Relaxed structures: Si2CGe

Films of Si2CGe with (11-20) faces were cut to different thicknesses. Each has the bulk's composition, and bare surfaces. The in-plane lattice was held at the bulk's, and all atoms relaxed.

Si2CGe (R3m), relaxed in PBE:
{"group": "R3m", "cell": {"a": 3.433, "c": 17.987}, "sites": [["C", "3a", 0, 0, 0.0007], ["Ge", "3a", 0, 0, 0.5045], ["Si", "3a", 0, 0, 0.1071], ["Si", "3a", 0, 0, 0.6377]]}

The (11-20) surface of Si2CGe (R3m), 3.4 Å film, relaxed in PBE:
8
Lattice="6.3147 0.0022 0 -1.868 5.6446 0 0 0 14.7167" pbc="T T F"
Ge 2.979 0.131 5.887
C 5.177 2.926 7.001
Si 3.532 2.129 7.191
Si -0.75 4.696 7.161
Si 2.598 4.952 7.526
Si 0.184 1.874 7.556
C 6.111 0.104 7.715
Ge 2.045 2.954 8.829

The (11-20) surface of Si2CGe (R3m), 5.2 Å film, relaxed in PBE:
12
Lattice="6.3147 0.0022 0 -1.868 5.6446 0 0 0 16.4334" pbc="T T F"
Ge 1.317 5.384 5.833
Si 3.593 2.016 6.636
C 5.153 2.912 6.785
Si -0.794 4.735 7.007
C 6.225 0.17 8.217
Si -0.196 2.138 8.217
Ge 2.041 3.071 8.217
Si 2.473 5.465 8.217
Si -0.794 4.735 9.426
C 5.153 2.912 9.648
Si 3.593 2.016 9.797
Ge 1.317 5.384 10.601

The (11-20) surface of Si2CGe (R3m), 6.9 Å film, relaxed in PBE:
16
Lattice="6.3147 0.0022 0 -1.868 5.6446 0 0 0 18.1502" pbc="T T F"
Ge 1.327 5.421 5.678
Si 3.625 1.963 6.693
C 5.184 2.913 6.919
Si -0.795 4.72 7.01
Si 2.487 5.299 7.938
C 6.238 0.074 8.174
Ge 2.106 2.939 8.239
Si -0.162 2.081 8.274
Ge 3.04 0.117 9.911
Si -1.096 4.903 9.876
C 5.304 2.897 9.976
Si 3.421 2.476 10.212
Si 0.139 1.898 11.14
C 6.118 0.091 11.231
Si 2.691 4.786 11.458
Ge 2.261 2.599 12.472
